Relaxed structures: BaPdCuGa

Films of BaPdCuGa with (11-20) faces were cut to different thicknesses. Each has the bulk's composition, and bare surfaces. The in-plane lattice was held at the bulk's, and all atoms relaxed.

BaPdCuGa (R3m), relaxed in PBEsol (Quantum ESPRESSO):
{"group": "R3m", "cell": {"a": 4.354, "c": 16.513}, "sites": [["Ba", "3a", 0, 0, 0.0002], ["Cu", "3a", 0, 0, 0.1882], ["Ga", "3a", 0, 0, 0.4956], ["Pd", "3a", 0, 0, 0.8085]]}

The (11-20) surface of BaPdCuGa (R3m), 4.4 Å film, relaxed in r2SCAN (VASP):
8
Lattice="7.5517 -0.0192 0 -2.4295 5.6427 0 0 0 15.1835" pbc="T T F"
Ba 2.501 2.784 6.345
Pd 0.201 5.002 6.545
Cu 4.929 0.666 6.565
Ga 6.296 2.87 6.569
Ga 3.735 0.058 8.614
Pd 5.192 2.171 8.638
Cu -0.061 3.497 8.618
Ba 5.062 5.596 8.839

The (11-20) surface of BaPdCuGa (R3m), 4.4 Å film, relaxed in PBEsol (Quantum ESPRESSO):
8
Lattice="7.4549 0.01 0 -2.3767 5.5651 0 0 0 15.1835" pbc="T T F"
Ba 2.489 2.769 6.39
Pd 0.195 4.96 6.547
Cu 4.879 0.663 6.567
Ga 6.23 2.848 6.559
Ga 3.69 0.06 8.624
Pd 5.111 2.182 8.636
Cu -0.037 3.44 8.617
Ba 5.028 5.556 8.794

The (11-20) surface of BaPdCuGa (R3m), 6.6 Å film, relaxed in r2SCAN (VASP):
12
Lattice="7.5517 -0.0192 0 -2.4295 5.6427 0 0 0 17.367" pbc="T T F"
Ba 2.536 2.724 6.146
Cu 4.89 0.755 6.638
Ga 6.327 2.822 6.556
Pd 0.355 4.828 6.657
Ga 3.493 0.366 8.684
Pd 5.03 2.382 8.684
Cu -0.017 3.37 8.684
Ba 5.061 5.592 8.684
Cu 4.89 0.755 10.729
Pd 0.355 4.828 10.71
Ga 6.327 2.822 10.811
Ba 2.536 2.724 11.221

The (11-20) surface of BaPdCuGa (R3m), 6.6 Å film, relaxed in PBEsol (Quantum ESPRESSO):
12
Lattice="7.4549 0.01 0 -2.3767 5.5651 0 0 0 17.367" pbc="T T F"
Ba 2.52 2.715 6.194
Cu 4.836 0.749 6.64
Ga 6.259 2.803 6.56
Pd 0.34 4.79 6.643
Ga 3.46 0.344 8.684
Pd 4.961 2.374 8.684
Cu 0.016 3.331 8.684
Ba 5.03 5.55 8.684
Cu 4.836 0.749 10.727
Pd 0.34 4.79 10.724
Ga 6.259 2.803 10.807
Ba 2.52 2.715 11.173

The (11-20) surface of BaPdCuGa (R3m), 8.7 Å film, relaxed in r2SCAN (VASP):
16
Lattice="7.5517 -0.0192 0 -2.4295 5.6427 0 0 0 19.5505" pbc="T T F"
Ba 2.532 2.73 6.085
Cu 4.88 0.751 6.604
Ga 6.321 2.823 6.558
Pd 0.342 4.824 6.61
Ba 5.094 5.623 8.53
Ga 3.662 0.14 8.699
Pd 5.101 2.254 8.72
Cu -0.077 3.5 8.748
Cu 4.913 0.669 10.803
Pd 0.11 5.085 10.83
Ga 6.223 2.951 10.851
Ba 2.533 2.811 11.02
Pd 5.333 1.993 12.94
Cu -0.111 3.582 12.947
Ga 3.76 0.011 12.993
Ba 5.093 5.541 13.466

The (11-20) surface of BaPdCuGa (R3m), 8.7 Å film, relaxed in PBEsol (Quantum ESPRESSO):
16
Lattice="7.4549 0.01 0 -2.3767 5.5651 0 0 0 19.5505" pbc="T T F"
Ba 2.51 2.721 6.187
Cu 4.834 0.741 6.611
Ga 6.249 2.813 6.568
Pd 0.32 4.801 6.617
Ba 7.436 0.018 8.55
Ga 3.632 0.124 8.709
Pd 5.024 2.254 8.721
Cu -0.044 3.441 8.751
Cu 4.871 0.663 10.799
Ga 6.171 2.912 10.842
Pd 0.108 5.032 10.829
Ba 2.521 2.795 11.001
Pd 5.236 2.023 12.933
Cu -0.082 3.518 12.94
Ga 3.71 0.026 12.983
Ba 5.049 5.508 13.363
